Relaxed structures: V2Co2Zn

Films of V2Co2Zn were cut with (100) or (101) faces. Each has the bulk's composition, and bare surfaces. Indices refer to the conventional cell of the ordered crystal (P4/mbm). The in-plane lattice was held at the bulk's, and all atoms relaxed.

The (100) surface of V2Co2Zn (P4/mbm), 10.1 Å film, spin-polarized, relaxed in PBEsol:
15
Lattice="6.7248 0 0 0 2.6497 0 0 0 21.9754" pbc="T T F"
V 5.653 0 6.554
Co 0.893 1.325 6.763
Zn 3.358 1.325 7.623
Co 5.857 1.325 8.465
V 1.119 0 8.726
V 4.497 0 9.885
Co 2.497 1.325 10.102
Zn 0 1.325 10.988
Co 4.227 1.325 11.873
V 2.228 0 12.091
V 5.606 0 13.249
Co 0.868 1.325 13.51
Zn 3.367 1.325 14.352
Co 5.832 1.325 15.212
V 1.072 0 15.421

The (100) surface of V2Co2Zn (P4/mbm), 10.1 Å film, spin-polarized, relaxed in r2SCAN (doubtful):
15
Lattice="6.7137 0 0 0 2.6886 0 0 0 21.9754" pbc="T T F"
V 5.661 0 6.544
Co 1.004 1.344 6.743
Zn 3.4 1.344 7.628
Co 5.853 1.344 8.488
V 1.1 0 8.707
V 4.499 0 9.914
Co 2.491 1.344 10.077
Zn 0 1.344 10.988
Co 4.222 1.344 11.899
V 2.215 0 12.062
V 5.614 0 13.269
Co 0.861 1.344 13.488
Zn 3.314 1.344 14.348
Co 5.709 1.344 15.232
V 1.053 0 15.431

The (101) surface of V2Co2Zn (P4/mbm), 9.9 Å film, relaxed in PBEsol:
40
Lattice="6.7248 0 0 0 7.228 0 0 0 22.4541" pbc="T T F"
V 5.644 2.128 6.704
Co 2.417 6.056 6.804
Zn 0.037 6.898 6.966
Co 4.327 0.368 7.264
V 1.055 4.301 7.438
Co 0.873 1.95 7.781
V 4.554 5.366 7.76
Zn 3.321 2.739 8.027
Co 5.807 3.531 8.424
V 2.28 0.198 8.49
V 5.55 1.167 8.991
Co 2.513 5.008 9.017
Zn 6.724 5.806 9.429
Co 4.208 6.567 9.71
V 1.109 3.251 9.786
V 4.506 4.234 10.231
Co 0.872 0.861 10.254
Zn 3.354 1.687 10.594
Co 5.87 2.464 10.974
V 2.228 6.342 11.025
V 5.591 0.127 11.429
Co 2.507 4.005 11.48
Zn 6.717 4.783 11.861
V 1.143 2.236 12.224
Co 4.235 5.609 12.2
V 4.472 3.218 12.668
Co 0.846 7.13 12.744
Zn 3.361 0.663 13.025
Co 5.875 1.461 13.437
V 2.188 5.302 13.463
Co 2.444 2.939 14.03
V 5.642 6.272 13.964
Zn 6.683 3.731 14.427
V 1.191 1.104 14.694
Co 4.235 4.52 14.673
V 4.418 2.169 15.016
Co 0.964 6.101 15.19
Zn 3.399 6.8 15.488
Co 5.779 0.414 15.65
V 2.281 4.342 15.75

The (101) surface of V2Co2Zn (P4/mbm), 9.9 Å film, relaxed in r2SCAN:
40
Lattice="6.7137 0 0 0 7.232 0 0 0 22.4541" pbc="T T F"
V 5.639 2.205 6.594
Co 2.396 6.177 6.79
Zn 0.033 6.949 6.898
Co 4.376 0.475 7.221
V 1.062 4.342 7.375
Co 0.846 1.993 7.711
V 4.536 5.436 7.732
Zn 3.315 2.777 7.985
Co 5.798 3.58 8.356
V 2.299 0.279 8.464
V 5.511 1.207 8.973
Co 2.501 5.04 8.986
Zn 0.004 5.832 9.398
Co 4.218 6.584 9.722
V 1.129 3.259 9.758
Co 0.865 0.884 10.232
V 4.485 4.22 10.191
Zn 3.347 1.699 10.603
Co 5.849 2.476 10.961
V 2.214 6.368 11
V 5.571 0.105 11.454
Co 2.493 3.998 11.493
Zn 6.704 4.775 11.851
Co 4.221 5.589 12.222
V 1.128 2.253 12.263
V 4.486 3.214 12.696
Co 0.861 7.121 12.732
Zn 3.361 0.641 13.056
Co 5.858 1.433 13.468
V 2.154 5.266 13.481
V 5.656 6.194 13.99
Co 2.441 2.894 14.098
Zn 6.672 3.696 14.469
V 1.179 1.037 14.722
Co 4.203 4.481 14.743
V 4.419 2.132 15.079
Co 1.019 5.998 15.233
Zn 3.39 6.757 15.556
Co 5.753 0.296 15.664
V 2.283 4.269 15.86
